Relaxed structures: Y8C3NSe4

The amount of Zr in Y8C3NSe4 was varied, by putting it in place of one Y atom (next to 2 C and 1 N) in cells of 64 and 16 atoms. In each cell the atoms and the lattice relaxed.

Y8C3NSe4 (R-3m), relaxed in PBEsol:
{"group": "R-3m", "cell": {"a": 7.403, "c": 19.376}, "sites": [["C", "9d", 0, 0.5, 0.5], ["N", "3b", 0, 0, 0.5], ["Se", "3a", 0, 0, 0], ["Se", "9e", 0, 0.5, 0], ["Y", "6c", 0, 0, 0.2355], ["Y", "18h", 0.0008, 0.5004, 0.7656]]}

Y8C3NSe4 (R-3m), relaxed in HSE06:
{"group": "R-3m", "cell": {"a": 7.464, "c": 19.543}, "sites": [["C", "9d", 0, 0.5, 0.5], ["N", "3b", 0, 0, 0.5], ["Se", "3a", 0, 0, 0], ["Se", "9e", 0, 0.5, 0], ["Y", "6c", 0, 0, 0.235], ["Y", "18h", 0.0014, 0.5007, 0.766]]}

Zr substituting for Y (next to 2 C and 1 N) in Y8C3NSe4 (R-3m), 3.12% Zr, relaxed in r2SCAN:
64
Lattice="-7.4736 4.3149 -6.5265 -0.0043 8.624 6.5277 7.4708 4.3083 -6.5277" pbc="T T T"
Y -1.865 7.542 -11.118
Y 1.865 7.545 -11.115
Y 0.002 10.777 -11.118
Y -0.006 8.625 -8.46
Se -3.73 4.323 -6.528
Se -0.01 4.318 -6.53
Se 1.859 7.548 -6.531
Se -5.598 7.554 -6.527
Se -1.868 7.599 -6.499
Se -3.681 10.747 -6.484
Se -0.049 10.751 -6.499
Se 3.722 10.782 -6.53
Se -1.874 14.003 -6.527
Se 1.858 14.001 -6.528
Y -1.863 3.238 -4.578
Y 1.853 3.236 -4.588
Y -3.713 6.479 -4.615
Y -0.025 6.474 -4.593
Y 3.727 6.47 -4.608
Y -5.583 9.727 -4.591
Y 1.847 9.717 -4.593
Y 5.59 9.709 -4.588
Y -3.749 12.904 -4.591
Y -0.001 12.909 -4.615
Y 3.731 12.926 -4.578
Zr -1.906 9.722 -4.423
C 0 2.158 -3.264
C -5.599 5.412 -3.263
C -1.87 5.4 -3.269
C 1.866 5.402 -3.259
C 5.604 5.386 -3.268
N -7.46 8.62 -3.257
C 3.722 8.615 -3.259
C -3.616 8.705 -3.321
N -0.143 8.704 -3.316
C -1.881 11.711 -3.321
C -5.604 11.857 -3.265
C 1.855 11.852 -3.269
C 5.598 11.854 -3.264
N -3.729 15.083 -3.257
C -0.02 15.076 -3.263
Y 3.741 4.314 -1.954
Y 5.601 7.535 -1.954
Y -3.741 4.329 -1.948
Y 0.004 4.319 -1.927
Y -5.62 7.533 -1.945
Y -1.866 7.543 -1.933
Y 1.908 7.52 -1.927
Y -3.75 10.787 -1.902
Y 0.001 10.777 -1.933
Y 3.728 10.769 -1.927
Y -1.867 14.033 -1.945
Y 1.847 14.008 -1.948
Se -1.87 3.24 -0.003
Se 0.009 6.469 0.003
Se -1.873 9.703 0.01
Se 1.869 9.69 0.003
Se -7.472 12.936 -0.003
Se 3.725 12.931 -0.003
Y -0.005 8.625 1.929
N -3.743 10.783 3.26
Y -0.003 6.466 4.579
Y -1.865 9.698 4.588
Y 1.865 9.701 4.579

Zr substituting for Y (next to 2 C and 1 N) in Y8C3NSe4 (R-3m), 3.12% Zr, relaxed in PBEsol:
64
Lattice="-7.3839 4.2631 -6.4616 -0.0034 8.5222 6.4629 7.3822 4.2581 -6.4629" pbc="T T T"
Y -1.845 7.451 -11.014
Y 1.847 7.454 -11.01
Y 0.003 10.652 -11.014
Y -0.004 8.522 -8.375
Se -3.685 4.272 -6.463
Se -0.009 4.269 -6.464
Se -5.529 7.465 -6.463
Se 1.836 7.46 -6.466
Se 3.677 10.654 -6.464
Se -1.851 13.836 -6.463
Se 1.836 13.835 -6.463
Se -1.845 7.517 -6.431
Se -3.632 10.617 -6.419
Se -0.053 10.62 -6.431
Y -3.67 6.403 -4.572
Y 3.683 6.394 -4.569
Y -0.002 12.757 -4.572
Y -1.843 3.199 -4.537
Y 1.835 3.196 -4.548
Y -0.023 6.402 -4.55
Y -5.517 9.606 -4.548
Y 1.823 9.599 -4.55
Y 5.528 9.593 -4.548
Y -3.699 12.755 -4.548
Y 3.687 12.777 -4.537
Zr -1.875 9.603 -4.392
C -3.578 8.598 -3.286
N -0.133 8.597 -3.282
C -1.856 11.58 -3.286
C 0 2.132 -3.232
C -5.532 5.346 -3.232
C -1.848 5.336 -3.234
C 1.844 5.337 -3.228
C 5.538 5.323 -3.237
N -7.371 8.518 -3.226
C 3.678 8.515 -3.228
C -5.535 11.716 -3.231
C 1.834 11.712 -3.234
C 5.532 11.714 -3.232
N -3.684 14.905 -3.226
C -0.017 14.899 -3.232
Y -3.696 4.273 -1.923
Y 0.004 4.267 -1.902
Y 3.695 4.261 -1.933
Y -5.554 7.446 -1.921
Y 1.88 7.435 -1.904
Y 5.536 7.449 -1.933
Y -1.843 7.454 -1.907
Y 0.001 10.649 -1.907
Y 3.685 10.644 -1.902
Y -3.702 10.658 -1.879
Y 1.83 13.845 -1.923
Y -1.847 13.868 -1.921
Se -1.847 3.202 -0.004
Se 0.011 6.392 0.003
Se -1.85 9.588 0.01
Se 1.849 9.575 0.003
Se -7.382 12.782 -0.003
Se 3.682 12.779 -0.004
Y -0.003 8.522 1.905
N -3.698 10.655 3.228
Y -0.002 6.387 4.539
Y -1.845 9.585 4.547
Y 1.846 9.588 4.539

Zr substituting for Y (next to 2 C and 1 N) in Y8C3NSe4 (R-3m), 3.12% Zr, relaxed in HSE06:
64
Lattice="-7.4464 4.2992 -6.5135 -0.0045 8.5922 6.5146 7.4433 4.2922 -6.5146" pbc="T T T"
Y -1.858 7.514 -11.093
Y 1.858 7.517 -11.091
Y 0.003 10.737 -11.093
Y -0.006 8.593 -8.447
Se -3.717 4.307 -6.516
Se -0.01 4.303 -6.517
Se -5.577 7.527 -6.514
Se 1.851 7.521 -6.518
Se -1.862 7.576 -6.483
Se -3.664 10.705 -6.469
Se -0.053 10.709 -6.483
Se 3.707 10.742 -6.517
Se 1.85 13.949 -6.516
Se -1.868 13.951 -6.514
Y -1.856 3.227 -4.567
Y 1.845 3.225 -4.577
Y 3.713 6.446 -4.596
Y -3.699 6.455 -4.604
Y -0.027 6.45 -4.581
Y -5.561 9.692 -4.581
Y 1.839 9.683 -4.581
Y 5.569 9.674 -4.577
Y -3.735 12.854 -4.581
Y -0.001 12.86 -4.604
Y 3.717 12.878 -4.567
Zr -1.899 9.686 -4.409
C -0.001 2.15 -3.258
C -5.579 5.392 -3.256
C -1.863 5.38 -3.263
C 1.859 5.382 -3.252
C 5.584 5.366 -3.261
N -7.433 8.588 -3.25
C 3.707 8.583 -3.252
C -3.601 8.675 -3.315
N -0.15 8.676 -3.312
C -1.874 11.666 -3.315
C -5.583 11.813 -3.26
C 1.848 11.808 -3.263
N -3.715 15.027 -3.25
C -0.02 15.02 -3.256
Y 3.728 4.299 -1.953
Y 5.58 7.507 -1.953
Y -3.728 4.314 -1.947
Y 0.004 4.303 -1.926
Y -5.6 7.505 -1.943
Y -1.86 7.516 -1.931
Y 1.905 7.49 -1.923
Y -3.737 10.747 -1.9
Y 0 10.738 -1.931
Y 3.714 10.729 -1.926
Y -1.861 13.981 -1.943
Y 1.839 13.956 -1.947
Se -1.863 3.229 -0.004
Se 0.009 6.445 0.002
Se -1.867 9.667 0.009
Se 1.862 9.654 0.002
Se -7.445 12.888 -0.003
Se 3.711 12.883 -0.004
Y -0.006 8.593 1.927
C -1.867 7.518 3.257
N -3.73 10.743 3.253
Y -0.002 6.442 4.567
Y -1.858 9.662 4.576
Y 1.859 9.665 4.567

Zr substituting for Y (next to 2 C and 1 N) in Y8C3NSe4 (R-3m), 12.5% Zr, relaxed in r2SCAN:
16
Lattice="-7.419 0.0124 0.0011 3.7202 -6.4188 -0.0011 3.7049 2.1319 6.5052" pbc="T T T"
Se -5.557 -3.16 0.029
Se -1.848 -3.204 0.002
Se -7.376 -0.012 0.035
Se -3.741 -0.014 0.029
Y 0.025 -4.286 1.894
Y 3.697 -4.292 1.914
Y -1.854 -1.044 1.915
Zr 1.818 -1.05 2.071
C 1.862 -5.346 3.243
C 0.097 -2.08 3.197
N 3.618 -2.089 3.208
C 1.85 0.955 3.197
Y -1.831 -3.214 4.575
Y 1.87 -3.213 4.563
Y -3.701 0 4.564
Y -0.01 0.006 4.594

Zr substituting for Y (next to 2 C and 1 N) in Y8C3NSe4 (R-3m), 12.5% Zr, relaxed in PBEsol:
16
Lattice="-7.3276 0.0089 0.0015 3.6715 -6.3414 -0.0015 3.66 2.1086 6.4418" pbc="T T T"
Se -1.827 -3.167 0.001
Se -5.49 -3.12 0.032
Se -7.283 -0.017 0.037
Se -3.699 -0.018 0.032
Y 0.021 -4.234 1.873
Y 3.653 -4.237 1.893
Y -1.832 -1.036 1.894
Zr 1.804 -1.042 2.036
C 1.836 -5.282 3.212
C 0.091 -2.058 3.166
N 3.576 -2.064 3.175
C 1.828 0.95 3.166
Y -1.816 -3.173 4.535
Y 1.844 -3.172 4.523
Y -3.658 -0.002 4.525
Y -0.007 0.004 4.551

Zr substituting for Y (next to 2 C and 1 N) in Y8C3NSe4 (R-3m), 12.5% Zr, relaxed in HSE06:
16
Lattice="-7.3895 0.0128 0.0008 3.7059 -6.3931 -0.0008 3.6904 2.1229 6.4891" pbc="T T T"
Se -1.841 -3.191 0.002
Se -5.535 -3.143 0.03
Se -7.343 -0.014 0.037
Se -3.729 -0.015 0.03
Y 0.027 -4.269 1.891
Y 3.682 -4.275 1.91
Y -1.846 -1.038 1.911
Zr 1.812 -1.046 2.068
C 1.855 -5.325 3.234
C 0.099 -2.07 3.189
N 3.598 -2.077 3.197
C 1.842 0.95 3.189
Y -1.821 -3.202 4.566
Y 1.863 -3.201 4.55
Y -3.686 0 4.551
Y -0.009 0.005 4.579
